Relaxed structures: In2FeF4

In In2FeF4, every Fe atom was replaced by Cr, Mn, Ni or Cd. Each began in the structure of In2FeF4, and the atoms and the lattice relaxed within its symmetry.

In2FeF4 (I4/mmm), spin-polarized, unstable to distortion according to a learned potential, relaxed in PBEsol (VASP):
{"group": "I4/mmm", "cell": {"a": 4.069, "c": 13.752}, "sites": [["F", "4c", 0, 0.5, 0], ["F", "4e", 0, 0, 0.15], ["Fe", "2a", 0, 0, 0], ["In", "4e", 0, 0, 0.3472]]}

In2FeF4 (I4/mmm), spin-polarized, unstable to distortion according to a learned potential, relaxed in r2SCAN+rVV10 (our DFT code):
{"group": "I4/mmm", "cell": {"a": 4.034, "c": 14.048}, "sites": [["F", "4c", 0, 0.5, 0], ["F", "4e", 0, 0, 0.1488], ["Fe", "2a", 0, 0, 0], ["In", "4e", 0, 0, 0.3442]]}

In2CrF4 (I4/mmm), spin-polarized, unstable to distortion according to a learned potential, relaxed in r2SCAN (our DFT code):
{"group": "I4/mmm", "cell": {"a": 4.041, "c": 15.008}, "sites": [["Cr", "2a", 0, 0, 0], ["F", "4c", 0, 0.5, 0], ["F", "4e", 0, 0, 0.1295], ["In", "4e", 0, 0, 0.3441]]}

In2CrF4 (I4/mmm), spin-polarized, unstable to distortion according to a learned potential, relaxed in PBEsol (VASP):
{"group": "I4/mmm", "cell": {"a": 4.013, "c": 14.431}, "sites": [["Cr", "2a", 0, 0, 0], ["F", "4c", 0, 0.5, 0], ["F", "4e", 0, 0, 0.1355], ["In", "4e", 0, 0, 0.3377]]}

In2CrF4 (I4/mmm), spin-polarized, unstable to distortion according to a learned potential, relaxed in r2SCAN+rVV10 (our DFT code):
{"group": "I4/mmm", "cell": {"a": 4.003, "c": 14.765}, "sites": [["Cr", "2a", 0, 0, 0], ["F", "4c", 0, 0.5, 0], ["F", "4e", 0, 0, 0.1314], ["In", "4e", 0, 0, 0.3383]]}

In2MnF4 (I4/mmm), spin-polarized, unstable to distortion according to a learned potential, relaxed in PBEsol (VASP):
{"group": "I4/mmm", "cell": {"a": 4.181, "c": 13.491}, "sites": [["F", "4c", 0, 0.5, 0], ["F", "4e", 0, 0, 0.1559], ["In", "4e", 0, 0, 0.3469], ["Mn", "2a", 0, 0, 0]]}

In2MnF4 (I4/mmm), spin-polarized, unstable to distortion according to a learned potential, relaxed in r2SCAN+rVV10 (our DFT code):
{"group": "I4/mmm", "cell": {"a": 4.18, "c": 13.535}, "sites": [["F", "4c", 0, 0.5, 0], ["F", "4e", 0, 0, 0.1556], ["In", "4e", 0, 0, 0.3464], ["Mn", "2a", 0, 0, 0]]}

In2NiF4 (I4/mmm), spin-polarized, not the ground state, unstable to distortion according to a learned potential, relaxed in PBEsol (VASP):
{"group": "I4/mmm", "cell": {"a": 4.005, "c": 13.788}, "sites": [["F", "4c", 0, 0.5, 0], ["F", "4e", 0, 0, 0.1436], ["In", "4e", 0, 0, 0.3498], ["Ni", "2a", 0, 0, 0]]}

In2NiF4 (I4/mmm), spin-polarized, not the ground state, unstable to distortion according to a learned potential, relaxed in r2SCAN+rVV10 (our DFT code):
{"group": "I4/mmm", "cell": {"a": 3.988, "c": 14.12}, "sites": [["F", "4c", 0, 0.5, 0], ["F", "4e", 0, 0, 0.1397], ["In", "4e", 0, 0, 0.3508], ["Ni", "2a", 0, 0, 0]]}

In2CdF4 (I4/mmm), unstable to distortion according to a learned potential, relaxed in PBEsol (VASP):
{"group": "I4/mmm", "cell": {"a": 4.429, "c": 13.16}, "sites": [["Cd", "2a", 0, 0, 0], ["F", "4c", 0, 0.5, 0], ["F", "4e", 0, 0, 0.1704], ["In", "4e", 0, 0, 0.351]]}

In2CdF4 (I4/mmm), unstable to distortion according to a learned potential, relaxed in r2SCAN+rVV10 (our DFT code):
{"group": "I4/mmm", "cell": {"a": 4.394, "c": 13.25}, "sites": [["Cd", "2a", 0, 0, 0], ["F", "4c", 0, 0.5, 0], ["F", "4e", 0, 0, 0.1693], ["In", "4e", 0, 0, 0.3486]]}

In2CdF4 (I4/mmm), held on the lattice of In2FeF4, relaxed in r2SCAN (our DFT code):
{"group": "I4/mmm", "cell": {"a": 4.048, "c": 14.281}, "sites": [["Cd", "2a", 0, 0, 0], ["F", "4c", 0, 0.5, 0], ["F", "4e", 0, 0, 0.1688], ["In", "4e", 0, 0, 0.3409]]}

In2CdF4 (I4/mmm), held on the lattice of In2FeF4, relaxed in PBEsol (VASP):
{"group": "I4/mmm", "cell": {"a": 4.069, "c": 13.752}, "sites": [["Cd", "2a", 0, 0, 0], ["F", "4c", 0, 0.5, 0], ["F", "4e", 0, 0, 0.1707], ["In", "4e", 0, 0, 0.3441]]}

In2CdF4 (I4/mmm), held on the lattice of In2FeF4, relaxed in r2SCAN+rVV10 (our DFT code):
{"group": "I4/mmm", "cell": {"a": 4.034, "c": 14.047}, "sites": [["Cd", "2a", 0, 0, 0], ["F", "4c", 0, 0.5, 0], ["F", "4e", 0, 0, 0.1694], ["In", "4e", 0, 0, 0.342]]}
